ZnCdHfSnO6 (R3)

This crystal was modelled from Zn2HfSnO6 (R3; itself made from ZnSnO3 by substitution) by replacing 50% of the Zn by Cd in an ordered pattern.

How was it computed?
Structure relaxed by PBEsol in the program Quantum ESPRESSO. Also run on that structure: the hybrid HSE03 (VASP). Relaxed separately: the machine-learned potential MACE-MPA-0.

Computing times, on virtual CPUs of a shared server
Method | k-points | One run
PBEsol (Quantum ESPRESSO) | 6×6×6 | 3.7 min on 6 CPUs
mBJ (VASP) | 6×6×6 | not given
HSE03 (VASP) | 3×3×3 | not given
MACE-MPA-0 | n/a | under 1 s on 1 CPU
One run is the wall time to compute the 10-atom cell from scratch, at fixed geometry with those k-points, plus any analysis of its bands, orbitals and charges, which differs between methods.

Where are the atoms?
The crystal is trigonal (R3). Its primitive cell in POSCAR format:
ZnCdHfSnO6
1.0
0.447 -5.6607 0
4.1416 -2.7926 -2.7004
4.1416 -2.7926 2.7004
O Cd Zn Sn Hf
6 1 1 1 1
Direct
0.7816 0.1422 0.3607
0.1422 0.3607 0.7816
0.3607 0.7816 0.1422
0.2694 0.8942 0.6127
0.6127 0.2694 0.8942
0.8942 0.6127 0.2694
0.7254 0.7254 0.7254
0.2174 0.2174 0.2174
0.9982 0.9982 0.9982
0.501 0.501 0.501

What is known of its stability?
At 0 K, MACE-MPA-0 finds no imaginary vibration in a supercell of 80 atoms. Its PBEsol energy of mixing from Zn2HfSnO6 and Cd2HfSnO6 in the R3 structure is +15 meV/atom.

What does the calculation predict?
Property | Method and value
Band gap (eV) | PBEsol gives 2.21, HSE03 gives 3.71
Formation energy (eV/atom) | PBEsol gives −2.084, MACE-MPA-0 gives −2.166
Volume per atom (Å³) | PBEsol gives 11.99, MACE-MPA-0 gives 12.38
Bulk modulus (GPa) | MACE-MPA-0 gives 171

In PBEsol the gap is nearly direct; the valence edge is mainly O p.